Relaxed structures: AgFeO2

A uniaxial stress strained AgFeO2 along [100]. Positive strain is tensile. The atoms and the rest of the lattice relaxed, so that the only stress is the imposed one.

AgFeO2 (Cmcm), spin-polarized, relaxed in PBE:
{"group": "Cmcm", "cell": {"a": 3.019, "b": 5.383, "c": 12.471}, "sites": [["Ag", "4c", 0, 0.3345, 0.25], ["Fe", "4a", 0, 0, 0], ["O", "8f", 0, 0.3359, 0.0814]]}

AgFeO2 (Cmcm), +1% uniaxial strain along [100], spin-polarized, relaxed in PBE:
{"group": "Cmcm", "cell": {"a": 3.049, "b": 5.366, "c": 12.451}, "sites": [["Ag", "4c", 0, 0.3341, 0.25], ["Fe", "4a", 0, 0, 0], ["O", "8f", 0, 0.3355, 0.0813]]}

AgFeO2 (Cmcm), +2% uniaxial strain along [100], spin-polarized, relaxed in PBE:
{"group": "Cmcm", "cell": {"a": 3.08, "b": 5.349, "c": 12.432}, "sites": [["Ag", "4c", 0, 0.3338, 0.25], ["Fe", "4a", 0, 0, 0], ["O", "8f", 0, 0.3354, 0.0811]]}

AgFeO2 (Cmcm), +3% uniaxial strain along [100], spin-polarized, relaxed in PBE:
{"group": "Cmcm", "cell": {"a": 3.11, "b": 5.332, "c": 12.414}, "sites": [["Ag", "4c", 0, 0.3334, 0.25], ["Fe", "4a", 0, 0, 0], ["O", "8f", 0, 0.3351, 0.081]]}

AgFeO2 (Cmcm), +3% uniaxial strain along [100], other dimensions held, spin-polarized, relaxed in PBE:
{"group": "Cmcm", "cell": {"a": 3.11, "b": 5.383, "c": 12.471}, "sites": [["Ag", "4c", 0, 0.3337, 0.25], ["Fe", "4a", 0, 0, 0], ["O", "8f", 0, 0.335, 0.0807]]}
